Relaxed structures: ScAuIn

Films of ScAuIn with (10-10) faces were cut to different thicknesses. Each has the bulk's composition, and bare surfaces. Indices refer to the conventional cell of the ordered crystal (P-62m). The in-plane lattice was held at the bulk's, and all atoms relaxed.

The (10-10) surface of ScAuIn (P-62m), 4.4 Å film, relaxed in r2SCAN:
6
Lattice="7.6408 0 0 0 3.6317 0 0 0 15.955" pbc="T T F"
In 6.654 1.816 6.346
Au 3.794 1.816 6.936
Sc 1.46 0 7.447
Sc 5.28 0 8.508
Au 7.615 1.816 9.019
In 2.833 1.816 9.609

The (10-10) surface of ScAuIn (P-62m), 4.4 Å film, relaxed in PBEsol:
6
Lattice="7.6054 0 0 0 3.5776 0 0 0 15.955" pbc="T T F"
In 6.615 1.789 6.342
Au 3.775 1.789 6.948
Sc 1.462 0 7.455
Sc 5.265 0 8.5
Au 7.578 1.789 9.007
In 2.812 1.789 9.613

The (10-10) surface of ScAuIn (P-62m), 11.0 Å film, relaxed in r2SCAN:
15
Lattice="7.6408 0 0 0 3.6317 0 0 0 22.5413" pbc="T T F"
In 6.706 1.816 6.25
Au 3.94 1.816 6.964
Sc 1.418 0 7.277
Sc 5.364 0 8.59
Au 7.585 1.816 9.062
In 2.7 1.816 9.49
Sc 0.73 0 11.271
Au 3.809 0 11.271
In 5.876 1.816 11.271
In 2.7 1.816 13.052
Au 7.585 1.816 13.479
Sc 5.364 0 13.951
Sc 1.418 0 15.264
Au 3.94 1.816 15.577
In 6.706 1.816 16.291

The (10-10) surface of ScAuIn (P-62m), 11.0 Å film, relaxed in PBEsol:
15
Lattice="7.6054 0 0 0 3.5776 0 0 0 22.5413" pbc="T T F"
In 6.667 1.789 6.291
Au 3.903 1.789 6.973
Sc 1.439 0 7.289
Sc 5.318 0 8.61
Au 7.555 1.789 9.065
In 2.686 1.789 9.495
Sc 0.736 0 11.271
Au 3.796 0 11.271
In 5.866 1.789 11.271
In 2.686 1.789 13.046
Au 7.555 1.789 13.476
Sc 5.318 0 13.931
Sc 1.439 0 15.252
Au 3.903 1.789 15.568
In 6.667 1.789 16.25

The (10-10) surface of ScAuIn (P-62m), 17.6 Å film, relaxed in r2SCAN:
24
Lattice="7.6408 0 0 0 3.6317 0 0 0 29.1275" pbc="T T F"
In 6.717 1.816 6.252
Au 3.973 1.816 6.968
Sc 1.399 0 7.273
Sc 5.406 0 8.581
Au 7.594 1.816 9.085
In 2.7 1.816 9.453
Au 3.813 0 11.22
Sc 0.761 0 11.288
In 5.891 1.816 11.276
In 2.752 1.816 13.045
Au 7.623 1.816 13.489
Sc 5.303 0 13.866
Sc 1.482 0 15.261
Au 3.803 1.816 15.638
In 6.572 1.816 16.083
Sc 4.582 0 17.84
Au 7.634 0 17.908
In 2.071 1.816 17.851
In 6.52 1.816 19.674
Au 3.774 1.816 20.043
Sc 1.585 0 20.546
Sc 5.219 0 21.854
Au 0.152 1.816 22.16
In 2.897 1.816 22.876

The (10-10) surface of ScAuIn (P-62m), 17.6 Å film, relaxed in PBEsol:
24
Lattice="7.6054 0 0 0 3.5776 0 0 0 29.1275" pbc="T T F"
In 6.682 1.789 6.306
Au 3.934 1.789 6.986
Sc 1.435 0 7.289
Sc 5.352 0 8.616
Au 7.568 1.789 9.093
In 2.695 1.789 9.474
Sc 0.766 0 11.29
Au 3.795 0 11.251
In 5.876 1.789 11.281
In 2.727 1.789 13.066
Au 7.582 1.789 13.487
Sc 5.272 0 13.865
Sc 1.469 0 15.263
Au 3.779 1.789 15.641
In 6.53 1.789 16.061
Sc 4.568 0 17.838
In 2.073 1.789 17.847
Au 7.598 0 17.876
In 6.498 1.789 19.653
Au 3.765 1.789 20.035
Sc 1.549 0 20.511
Sc 5.237 0 21.839
Au 0.131 1.789 22.141
In 2.88 1.789 22.822
